YTaO4 (P4/nbm)

This crystal was derived from ScTaO4 (Pc; itself made from HfO2 by substitution) by replacing Sc by Y.

The geometry is from PBEsol (our DFT code, 420 eV cutoff) under symmetry constraints. Single-point runs followed with the hybrid HSE06 (VASP). Values from the machine-learned potential SevenNet-l3i5 follow a separate relaxation.

Computing times, on virtual CPUs of a shared Intel Xeon (Granite Rapids) server
Method | k-points | One run
PBEsol (our DFT code) | 5×6×5 | 46 s on 1 CPU
HSE06 (VASP) | 3×3×3 | not given
SevenNet-l3i5 | n/a | 1.2 s on 1 CPU
One run is the wall time to compute the 12-atom cell from scratch, at fixed geometry with those k-points, plus any analysis of its bands, orbitals and charges, which differs between methods.

A machine-learned potential finds that this structure, once disturbed, distorts and gains at least 23 meV per atom. The HSE06 k-mesh misses a band edge, which was reached by a step of 0.10 eV along the PBEsol bands.

Tetragonal, P4/nbm (No. 125, origin choice 1), with a = 5.309 Å, c = 5.070 Å
O 8m (0.193, 0.307, 0.259)
Y 2a (0, 0, 0)
Ta 2d (0, 1/2, 1/2)

Y has 8 O at 2.33 Å; Ta has 4 O at 1.89 Å.

Property | PBEsol | HSE06 | SevenNet-l3i5
Band gap (eV) | 4.20 | 5.80 | n/a
Formation energy (eV/atom) | −3.318 | n/a | −3.230
Volume per atom (Å³) | 11.91 | n/a | 12.50
Harmonic-mean electron mass (m_e) | 2.817 | n/a | n/a
Highest TO phonon at Γ (cm⁻¹) | 789 | n/a | 767

In PBEsol the gap is indirect; the valence edge is mainly O p; the conduction edge is mainly Ta d.

A sample of this composition has been made, with a cell that fits P2/c (Lepple et al., 2020).

At 0 K, PBEsol finds it unstable against strain.